Relaxed structures: Ga3AlBN5

In Ga3AlBN5, every N atom was replaced by As or Sb. Each began in the structure of Ga3AlBN5, and the atoms and the lattice relaxed within its symmetry.

Ga3AlBN5 (R3m), unstable to distortion according to a learned potential, relaxed in PBEsol (VASP):
{"group": "R3m", "cell": {"a": 3.056, "c": 37.465}, "sites": [["Al", "3a", 0, 0, 0.9981], ["B", "3a", 0, 0, 0.2032], ["Ga", "3a", 0, 0, 0.4008], ["Ga", "3a", 0, 0, 0.5959], ["Ga", "3a", 0, 0, 0.8047], ["N", "3a", 0, 0, 0.0479], ["N", "3a", 0, 0, 0.2434], ["N", "3a", 0, 0, 0.4521], ["N", "3a", 0, 0, 0.6474], ["N", "3a", 0, 0, 0.8565]]}

Ga3AlBN5 (R3m), unstable to distortion according to a learned potential, relaxed in N12 (VASP):
{"group": "R3m", "cell": {"a": 3.04, "c": 37.201}, "sites": [["Al", "3a", 0, 0, 0.9983], ["B", "3a", 0, 0, 0.2034], ["Ga", "3a", 0, 0, 0.4006], ["Ga", "3a", 0, 0, 0.5962], ["Ga", "3a", 0, 0, 0.8043], ["N", "3a", 0, 0, 0.0477], ["N", "3a", 0, 0, 0.2435], ["N", "3a", 0, 0, 0.4518], ["N", "3a", 0, 0, 0.6479], ["N", "3a", 0, 0, 0.8563]]}

Ga3AlBAs5 (R3m), relaxed in PBEsol (VASP):
{"group": "R3m", "cell": {"a": 3.889, "c": 47.932}, "sites": [["Al", "3a", 0, 0, 0.9986], ["As", "3a", 0, 0, 0.0498], ["As", "3a", 0, 0, 0.2444], ["As", "3a", 0, 0, 0.4524], ["As", "3a", 0, 0, 0.6469], ["As", "3a", 0, 0, 0.855], ["B", "3a", 0, 0, 0.2013], ["Ga", "3a", 0, 0, 0.4015], ["Ga", "3a", 0, 0, 0.596], ["Ga", "3a", 0, 0, 0.8039]]}

Ga3AlBAs5 (R3m), relaxed in N12 (VASP):
{"group": "R3m", "cell": {"a": 3.873, "c": 47.712}, "sites": [["Al", "3a", 0, 0, 0.9986], ["As", "3a", 0, 0, 0.0495], ["As", "3a", 0, 0, 0.2446], ["As", "3a", 0, 0, 0.4523], ["As", "3a", 0, 0, 0.6472], ["As", "3a", 0, 0, 0.855], ["B", "3a", 0, 0, 0.2015], ["Ga", "3a", 0, 0, 0.4014], ["Ga", "3a", 0, 0, 0.5962], ["Ga", "3a", 0, 0, 0.8038]]}

Ga3AlBSb5 (R3m), relaxed in PBEsol (VASP):
{"group": "R3m", "cell": {"a": 4.208, "c": 51.93}, "sites": [["Al", "3a", 0, 0, 0.9988], ["B", "3a", 0, 0, 0.2008], ["Ga", "3a", 0, 0, 0.4017], ["Ga", "3a", 0, 0, 0.5961], ["Ga", "3a", 0, 0, 0.8039], ["Sb", "3a", 0, 0, 0.0501], ["Sb", "3a", 0, 0, 0.2447], ["Sb", "3a", 0, 0, 0.4524], ["Sb", "3a", 0, 0, 0.6467], ["Sb", "3a", 0, 0, 0.8547]]}

Ga3AlBSb5 (R3m), relaxed in N12 (VASP):
{"group": "R3m", "cell": {"a": 4.201, "c": 51.789}, "sites": [["Al", "3a", 0, 0, 0.0012], ["B", "3a", 0, 0, 0.7991], ["Ga", "3a", 0, 0, 0.1962], ["Ga", "3a", 0, 0, 0.4037], ["Ga", "3a", 0, 0, 0.5986], ["Sb", "3a", 0, 0, 0.1452], ["Sb", "3a", 0, 0, 0.3528], ["Sb", "3a", 0, 0, 0.5477], ["Sb", "3a", 0, 0, 0.7552], ["Sb", "3a", 0, 0, 0.9502]]}
